Relaxed structures: TlF

In TlF, every Tl atom was replaced by Ag, In or Cs. Each began in the structure of TlF, and the atoms and the lattice relaxed within its symmetry.

AgF (Pm-3m), unstable to distortion according to a learned potential, relaxed in PBEsol (Quantum ESPRESSO):
{"group": "Pm-3m", "cell": {"a": 2.956}, "sites": [["Ag", "1a", 0, 0, 0], ["F", "1b", 0.5, 0.5, 0.5]]}

InF (Pm-3m), unstable to distortion according to a learned potential, relaxed in PBEsol (Quantum ESPRESSO):
{"group": "Pm-3m", "cell": {"a": 3.266}, "sites": [["F", "1b", 0.5, 0.5, 0.5], ["In", "1a", 0, 0, 0]]}

CsF (Pm-3m), unstable to distortion according to a learned potential, relaxed in PBEsol (Quantum ESPRESSO):
{"group": "Pm-3m", "cell": {"a": 3.581}, "sites": [["Cs", "1a", 0, 0, 0], ["F", "1b", 0.5, 0.5, 0.5]]}

CsF (Pm-3m), held on the lattice of TlF, relaxed in PBEsol (Quantum ESPRESSO):
{"group": "Pm-3m", "cell": {"a": 3.327}, "sites": [["Cs", "1a", 0, 0, 0], ["F", "1b", 0.5, 0.5, 0.5]]}
